Relaxed structures: CuRh2S4

In CuRh2S4, a fraction x of the Cu atoms was replaced by Ni. Every composition used one cell of 14 atoms with 2 of these sites, and the atoms and the lattice relaxed.

CuRh2S4 (Fd-3m), relaxed in PBE (Quantum ESPRESSO):
{"group": "Fd-3m", "origin": 2, "cell": {"a": 9.87}, "sites": [["Cu", "8b", 0.125, 0.125, 0.625], ["Rh", "16c", 0, 0, 0], ["S", "32e", 0.0095, 0.0095, 0.2405]]}

NiRh2S4 (Fd-3m), relaxed in PBE (Quantum ESPRESSO):
{"group": "Fd-3m", "origin": 2, "cell": {"a": 9.724}, "sites": [["Ni", "8b", 0.125, 0.125, 0.625], ["Rh", "16c", 0, 0, 0], ["S", "32e", 0.0054, 0.0054, 0.2446]]}
